Relaxed structures: Hf3Ge3N8

The amount of C in Hf3Ge3N8 was varied, by putting it in place of one N atom (next to 3 Hf) in cells of 28 and 14 atoms. In each cell the atoms and the lattice relaxed.

C substituting for N (next to 3 Hf) in Hf3Ge3N8 (R3), 6.25% C, spin-polarized, relaxed in PBE (VASP):
{"group": "R3", "cell": {"a": 10.228, "c": 12.785}, "sites": [["C", "3a", 0, 0, 0.0085], ["Ge", "9b", 0.1616, 0.7064, 0.4646], ["Ge", "9b", 0.1626, 0.7047, 0.962], ["Hf", "9b", 0.1639, 0.4458, 0.7051], ["Hf", "9b", 0.1736, 0.452, 0.2065], ["N", "3a", 0, 0, 0.2714], ["N", "3a", 0, 0, 0.5229], ["N", "3a", 0, 0, 0.7856], ["N", "9b", 0.1403, 0.7886, 0.834], ["N", "9b", 0.1413, 0.7901, 0.3352], ["N", "9b", 0.1505, 0.3457, 0.5649], ["N", "9b", 0.1554, 0.3557, 0.0649]]}

C substituting for N (next to 3 Hf) in Hf3Ge3N8 (R3), 12.5% C, spin-polarized, relaxed in PBE (VASP):
{"group": "R3", "cell": {"a": 10.319, "c": 6.34}, "sites": [["C", "3a", 0, 0, 0.0173], ["Ge", "9b", 0.0383, 0.2109, 0.5959], ["Hf", "9b", 0.052, 0.8343, 0.0791], ["N", "3a", 0, 0, 0.5579], ["N", "9b", 0.0179, 0.5324, 0.4635], ["N", "9b", 0.0186, 0.4727, 0.0032]]}
